Crystal record: Hf2WSb (P4/mmm)

Hf2WSb was derived from Hf2NbSb (P4/mmm) by replacing Nb by W.

How was it computed?
We optimised the atoms and lattice with plane-wave r2SCAN in our DFT code, keeping the symmetry. For comparison we relaxed it with PBEsol (our DFT code).

Computing times, on virtual CPUs of a shared AMD EPYC server
Method | k-points | One run
r2SCAN (our DFT code) | 10×10×6 | 37 s on 1 CPU
PBEsol (our DFT code) | 10×10×6 | 22 s on 1 CPU
MS1 (VASP) | 10×10×6 | not given
TPSS (VASP) | 10×10×6 | not given
HSE12s (our DFT code) | 8×8×5 | 31 s on 4 CPUs
HSE06 (our DFT code) | 8×8×5 | 27 s on 4 CPUs
One run is the wall time to compute the 4-atom cell from scratch, at fixed geometry with those k-points, plus any analysis of its bands, orbitals and charges, which differs between methods.

The plasma energy is the unscreened one, from the bands' slopes on the Fermi surface, which was sampled on a fine grid of its own, and not on the k-mesh. It is not the plasmon's energy, which is shifted by transitions between bands. Among metals that have been measured, Drude fits to optical data mostly come within 10% of such values for simple and noble metals. They are up to about 40% lower for transition metals and their compounds, and lower still for strongly correlated ones. The mean over directions is a root mean square. Spin-orbit coupling can matter with Hf and W: in tests on metals with 5d elements, it lowered the plasma energy by 5% typically and 17% at most. The resistivity is only the part that phonons cause in a perfect, ordered crystal, by the Boltzmann equation with harmonic phonons and no thermal expansion. In tests, half of 74 compounds measured 1.1 to 2 times r2SCAN's value, or 1.2 to 2.1 times PBEsol's, in part from their defects. A quarter measured more, carbides often several times as much, and a few about a third less than was computed. Spin-orbit coupling is left out, and can matter with Hf or W: in tests with Ta, W, Re, Ir and Pt, leaving it out put the resistivity 4 to 36% low. The mean over directions is the inverse of the mean conductivity, and is near a polycrystal's value.

What does the calculation predict?
Method | Formation energy (eV/atom) | Volume per atom (Å³) | Resistivity from phonons at 300 K (mean over directions), in μΩ cm | Drude plasma energy (mean over directions), in eV
r2SCAN | −0.213 | 19.80 | 33.6 | 4.59
PBEsol | −0.214 | 19.34 | 30.7 | 4.73

It has no band gap in r2SCAN, and the states at the Fermi level are mainly Hf d and W d. It has none in HSE12s or HSE06 either.

What is known of its stability?
At 0 K, r2SCAN finds no imaginary vibration in a supercell of 128 atoms.

Where are the atoms?
data_Hf2WSb
_symmetry_space_group_name_H-M 'P4/mmm'
_symmetry_Int_Tables_number 123
_cell_length_a 3.589
_cell_length_b 3.589
_cell_length_c 6.149
_cell_angle_alpha 90
_cell_angle_beta 90
_cell_angle_gamma 90
loop_
_atom_site_label
_atom_site_fract_x
_atom_site_fract_y
_atom_site_fract_z
W1 0.5 0.5 0
Sb1 0.5 0.5 0.5
Hf1 0 0 0.2401